Relaxed structures: CH5NSe2

In CH5NSe2 at 4 GPa, every Se atom was replaced by S or Te. Each began in the structure of CH5NSe2, and the atoms and the lattice relaxed at 4 GPa within its symmetry.

CH5NSe2 (Pc), at 4 GPa, relaxed in LDA (CP2K):
{"group": "Pc", "cell": {"a": 3.771, "b": 5.193, "c": 10.078, "beta": 90.51}, "sites": [["C", "2a", 0.4535, 0.3526, 0.6702], ["H", "2a", 0.1848, 0.0883, 0.1073], ["H", "2a", 0.1958, 0.1242, 0.9376], ["H", "2a", 0.3524, 0.4803, 0.2249], ["H", "2a", 0.8605, 0.2655, 0.0268], ["H", "2a", 0.8713, 0.0624, 0.5095], ["N", "2a", 0.0288, 0.105, 0.021], ["Se", "2a", 0.5238, 0.3979, 0.4941], ["Se", "2a", 0.5318, 0.0631, 0.767]]}

CH5NS2 (Pc), at 4 GPa, relaxed in LDA (CP2K):
{"group": "Pc", "cell": {"a": 3.66, "b": 5.04, "c": 9.709, "beta": 91.04}, "sites": [["C", "2a", 0.4691, 0.3533, 0.6744], ["H", "2a", 0.1841, 0.089, 0.1065], ["H", "2a", 0.1912, 0.1238, 0.9305], ["H", "2a", 0.3987, 0.4684, 0.234], ["H", "2a", 0.8486, 0.2743, 0.0221], ["H", "2a", 0.8544, 0.0642, 0.5059], ["N", "2a", 0.0201, 0.1071, 0.017], ["S", "2a", 0.5127, 0.071, 0.7627], ["S", "2a", 0.5238, 0.3942, 0.5055]]}
